Relaxed structures: NbP

The amount of Cr in strained NbP was varied, by putting it in place of one Nb atom in cells of 36, 16 and 8 atoms. In each cell the atoms and the lattice normal to the strained plane relaxed.

NbP (P-6m2), under +1.5% of biaxial strain in the (0001) plane, relaxed in PBEsol (VASP):
{"group": "P-6m2", "cell": {"a": 3.34, "c": 3.283}, "sites": [["Nb", "1e", "2/3", "1/3", 0], ["P", "1b", 0, 0, 0.5]]}

Cr substituting for Nb in NbP (P-6m2), under +1.5% of biaxial strain in the (0001) plane, 5.56% Cr, relaxed in PBEsol (VASP):
{"group": "R3m", "cell": {"a": 10.021, "c": 19.543}, "sites": [["Cr", "3a", 0, 0, 0.9999], ["Nb", "3a", 0, 0, 0.1668], ["Nb", "3a", 0, 0, 0.3337], ["Nb", "3a", 0, 0, 0.4996], ["Nb", "3a", 0, 0, 0.6663], ["Nb", "3a", 0, 0, 0.8336], ["Nb", "18c", 0.0001, 0.3352, 0.5], ["Nb", "18c", 0.0007, 0.3339, 0.6667], ["P", "9b", 0.1078, 0.2156, 0.0808], ["P", "9b", 0.1078, 0.2157, 0.9192], ["P", "9b", 0.11, 0.555, 0.0836], ["P", "9b", 0.1106, 0.2212, 0.7498], ["P", "9b", 0.1108, 0.5554, 0.2497], ["P", "9b", 0.1111, 0.2222, 0.2501]]}

Cr substituting for Nb in NbP (P-6m2), under +1.5% of biaxial strain in the (0001) plane, 12.5% Cr, relaxed in PBEsol (VASP):
{"group": "P-6m2", "cell": {"a": 6.681, "c": 6.443}, "sites": [["Cr", "1a", 0, 0, 0], ["Nb", "1b", 0, 0, 0.5], ["Nb", "3j", 0.0004, 0.5002, 0], ["Nb", "3k", 0.5004, 0.0007, 0.5], ["P", "2h", "1/3", "2/3", 0.2503], ["P", "6n", 0.3243, 0.1621, 0.2433]]}

Cr substituting for Nb in NbP (P-6m2), under +1.5% of biaxial strain in the (0001) plane, 25% Cr, relaxed in PBEsol (VASP):
8
Lattice="1.6702 -2.8928 -3.1633 -1.6702 2.8928 -3.1633 5.0105 2.8928 -3.1633" pbc="T T T"
P 3.387 1.955 -7.961
Nb 3.326 0.014 -6.327
Nb 1.675 2.874 -6.327
Nb 5.006 2.89 -6.327
P 1.63 -0.987 -4.745
P -0.04 1.905 -4.745
P 3.387 1.955 -4.692
Cr 0.001 0.001 0
